Relaxed structures: SiO2

One point defect at a time was put into SiO2: O vacancy (site 7 of 8); H interstitial. The perfect cell has 24 atoms. Its lattice was held, and the atoms relaxed.

A neutral O vacancy (site 7 of 8) in SiO2 (P1), 24-atom cell, relaxed in r2SCAN (VASP):
23
Lattice="3.0778 -3.4794 -6.0231 -3.3961 3.4284 -6.0026 3.3626 6.9339 0.0132" pbc="T T T"
Si 2.438 6.25 -10.478
O 1.078 5.329 -10.415
O 2.026 7.666 -9.768
Si -1.334 2.17 -9.051
O 2.122 2.735 -8.362
O 5.121 4.584 -8.169
O 0.302 4.603 -8.022
O -0.342 2.062 -7.765
Si 0.833 3.15 -7.498
O 6.128 3.144 -6.061
O 1.186 3.201 -5.941
O -0.659 1.955 -4.512
Si 0.64 2.933 -4.448
O 0.874 6.879 -4.111
O 2.686 -0.111 -4.045
O 0.131 4.323 -3.806
Si 1.394 8.379 -3.662
Si 3.195 1.373 -3.564
O 1.911 2.36 -3.619
Si 0.39 5.716 -3.058
O 3.98 6.192 -2.508
O 1.536 5.517 -1.926
Si 2.685 6.626 -1.621

A neutral O vacancy (site 7 of 8) in SiO2 (P1), 24-atom cell, relaxed in PBE (Quantum ESPRESSO):
23
Lattice="3.0976 -3.5036 -6.0718 -3.4272 3.4505 -6.0549 3.3949 6.9858 0.0166" pbc="T T T"
Si 2.449 6.293 -10.564
O 1.078 5.362 -10.507
O 2.036 7.72 -9.844
Si -1.346 2.185 -9.124
O 2.142 2.759 -8.426
O 5.16 4.622 -8.226
O 0.294 4.64 -8.087
O -0.343 2.065 -7.83
Si 0.833 3.172 -7.564
O 6.178 3.172 -6.108
O 1.193 3.231 -5.994
O -0.667 1.972 -4.553
Si 0.643 2.959 -4.487
O 2.703 -0.113 -4.084
O 0.891 6.926 -4.15
O 0.127 4.359 -3.838
Si 1.412 8.438 -3.686
Si 3.216 1.382 -3.591
O 1.926 2.386 -3.647
Si 0.402 5.761 -3.079
O 4.017 6.234 -2.521
O 1.554 5.546 -1.936
Si 2.707 6.671 -1.632

A neutral H interstitial in SiO2 (P1), 24-atom cell, spin-polarized, relaxed in r2SCAN (VASP):
25
Lattice="3.0778 -3.4794 -6.0231 -3.3961 3.4284 -6.0026 3.3626 6.9339 0.0132" pbc="T T T"
Si 2.2 6.394 -10.474
O 3.438 5.879 -9.571
Si -1.371 2.217 -9.081
O 2.21 2.77 -8.377
O 0.302 4.557 -8.052
O 5.219 4.566 -8.053
O -0.246 1.987 -7.928
Si 0.875 3.106 -7.556
H -1.785 5.945 -6.188
O 1.182 3.137 -5.984
O 6.106 3.144 -5.989
O -0.562 1.912 -4.468
O 4.356 1.929 -4.473
Si 0.674 2.954 -4.466
O 2.588 -0.053 -4.088
O 1.034 6.863 -4.071
O 0.162 4.359 -3.866
O 5.088 4.374 -3.876
Si 3.139 1.391 -3.561
O 1.916 2.442 -3.565
Si 1.584 8.308 -3.543
Si 0.467 5.708 -3.059
O 0.687 -0.675 -2.376
O 1.594 5.476 -1.907
Si 2.717 6.595 -1.537
